Relaxed structures: Y3Pd4

One point defect at a time was put into Y3Pd4: Pd vacancy (site 1 of 3); Pd vacancy (site 2 of 3); Y-on-Pd antisite (site 2 of 3). The perfect cell has 28 atoms. Its lattice was held, and the atoms relaxed.

Y3Pd4 (R-3), relaxed in r2SCAN (VASP):
{"group": "R-3", "cell": {"a": 13.209, "c": 5.733}, "sites": [["Pd", "3a", 0, 0, 0], ["Pd", "3b", 0, 0, 0.5], ["Pd", "18f", 0.0526, 0.7817, 0.7213], ["Y", "18f", 0.0409, 0.8308, 0.2366]]}

Y3Pd4 (R-3), relaxed in PBEsol (Quantum ESPRESSO):
{"group": "R-3", "cell": {"a": 13.057, "c": 5.672}, "sites": [["Pd", "3a", 0, 0, 0], ["Pd", "3b", 0, 0, 0.5], ["Pd", "18f", 0.0526, 0.7825, 0.7211], ["Y", "18f", 0.0415, 0.8306, 0.2357]]}

A neutral Pd vacancy (site 1 of 3) in Y3Pd4 (R-3), 28-atom cell, relaxed in r2SCAN (VASP):
{"group": "R-3", "cell": {"a": 13.209, "c": 11.467}, "sites": [["Pd", "3b", 0, 0, 0.5], ["Pd", "6c", 0, 0, 0.2537], ["Pd", "18f", 0.0499, 0.2696, 0.1395], ["Pd", "18f", 0.0543, 0.2729, 0.6399], ["Y", "18f", 0.0392, 0.2049, 0.8808], ["Y", "18f", 0.0411, 0.2111, 0.382]]}

A neutral Pd vacancy (site 1 of 3) in Y3Pd4 (R-3), 28-atom cell, relaxed in PBEsol (Quantum ESPRESSO):
{"group": "R-3", "cell": {"a": 13.057, "c": 11.344}, "sites": [["Pd", "3b", 0, 0, 0.5], ["Pd", "6c", 0, 0, 0.254], ["Pd", "18f", 0.05, 0.2699, 0.1403], ["Pd", "18f", 0.0549, 0.2723, 0.6404], ["Y", "18f", 0.0397, 0.205, 0.8815], ["Y", "18f", 0.0421, 0.2119, 0.3826]]}

A neutral Pd vacancy (site 2 of 3) in Y3Pd4 (R-3), 28-atom cell, relaxed in r2SCAN (VASP):
{"group": "R-3", "cell": {"a": 13.209, "c": 11.467}, "sites": [["Pd", "3b", 0, 0, 0.5], ["Pd", "6c", 0, 0, 0.2547], ["Pd", "18f", 0.0521, 0.2712, 0.3886], ["Pd", "18f", 0.0532, 0.272, 0.8899], ["Y", "18f", 0.0407, 0.2064, 0.132], ["Y", "18f", 0.0414, 0.2116, 0.6314]]}

A neutral Pd vacancy (site 2 of 3) in Y3Pd4 (R-3), 28-atom cell, relaxed in PBEsol (Quantum ESPRESSO):
{"group": "R-3", "cell": {"a": 13.057, "c": 11.344}, "sites": [["Pd", "3b", 0, 0, 0.5], ["Pd", "6c", 0, 0, 0.2551], ["Pd", "18f", 0.0522, 0.2701, 0.3886], ["Pd", "18f", 0.0533, 0.2723, 0.8896], ["Y", "18f", 0.0411, 0.2064, 0.1317], ["Y", "18f", 0.0419, 0.2124, 0.6317]]}

A neutral Y-on-Pd antisite (site 2 of 3) in Y3Pd4 (R-3), 28-atom cell, relaxed in r2SCAN (VASP):
{"group": "R-3", "cell": {"a": 13.209, "c": 11.467}, "sites": [["Pd", "3b", 0, 0, 0.5], ["Pd", "6c", 0, 0, 0.2426], ["Pd", "18f", 0.0398, 0.237, 0.9043], ["Pd", "18f", 0.0578, 0.274, 0.4012], ["Y", "3a", 0, 0, 0], ["Y", "18f", 0.0365, 0.2321, 0.1555], ["Y", "18f", 0.0443, 0.2101, 0.639]]}

A neutral Y-on-Pd antisite (site 2 of 3) in Y3Pd4 (R-3), 28-atom cell, relaxed in PBEsol (Quantum ESPRESSO):
{"group": "R-3", "cell": {"a": 13.057, "c": 11.344}, "sites": [["Pd", "3b", 0, 0, 0.5], ["Pd", "6c", 0, 0, 0.2434], ["Pd", "18f", 0.041, 0.2383, 0.9044], ["Pd", "18f", 0.0575, 0.2731, 0.4013], ["Y", "3a", 0, 0, 0], ["Y", "18f", 0.0374, 0.232, 0.1559], ["Y", "18f", 0.0452, 0.2115, 0.6394]]}
